Hexagonal ScCo6Ge6 from first principles

The starting structure is Materials Project mp-1104953.

VASP relaxed the atoms and the lattice in PBE, with PBE PAW potentials (Sc_sv, Co, Ge_d), a 520 eV cutoff, Gaussian smearing of 0.1 eV and 6×6×4 k-points along the computed cell's own vectors. The spins are collinear and spin–orbit coupling is left out, so no moment has an orbital part. An atom's moment is the part within a sphere round it, so the atoms' moments needn't add up to the cell's.

Computing times, on virtual CPUs of a shared server
Method | k-points | Work | Runs | Total CPU time
PBE (VASP) | 6×6×4 | 1 cell of 13 atoms, relaxed | 5 | 5.7 h
A total includes any relaxation, mostly from another method's geometry, and further runs for band edges, spin states, other properties or references, whose cells and meshes can differ.

The PBE formation energy is against the pure elements, each relaxed by the same method, and has no fitted corrections. In a test on known compounds, such values lay typically 0.05 eV per atom from measured enthalpies, and over 0.18 in one case of ten. It doesn't show whether the crystal is stable against other compounds.

Net spin moment of the 13-atom cell: PBE gives 0.00 μB
Formation energy: PBE gives −0.351 eV/atom
Volume: PBE gives 13.22 Å³ per atom

In PBE the state given has no atom with a moment of 0.1 μB or more, and no gap or one of under 0.1 eV. Its spins started with sizes of 2.5 μB on Co. The crystal was first relaxed from a start with parallel spins, and two other patterns of signs were then tried at that geometry. Both ended with much the same moments as the first. An order that wasn't tried may lie lower. The relaxation kept the symmetry of the atoms and their starting spins. Any distortions of under 0.02 Å were then averaged out.

The crystal is hexagonal (P6/mmm). Its 13-atom cell in POSCAR format:
ScCo6Ge6
1.0
5.0543 0 0
-2.5272 4.3772 0
0 0 7.77
Sc Co Ge
1 6 6
Direct
0 0 0
0.5 0.5 0.7503
0.5 0 0.7503
0 0.5 0.7503
0.5 0.5 0.2497
0.5 0 0.2497
0 0.5 0.2497
0.6667 0.3333 0.5
0.3333 0.6667 0.5
0.6667 0.3333 0
0.3333 0.6667 0
0 0 0.6603
0 0 0.3397

Spin moments in μB, in the same order of atoms:
PBE: 0.00 0.00 0.00 0.00 0.00 0.00 0.00 0.00 0.00 0.00 0.00 0.00 0.00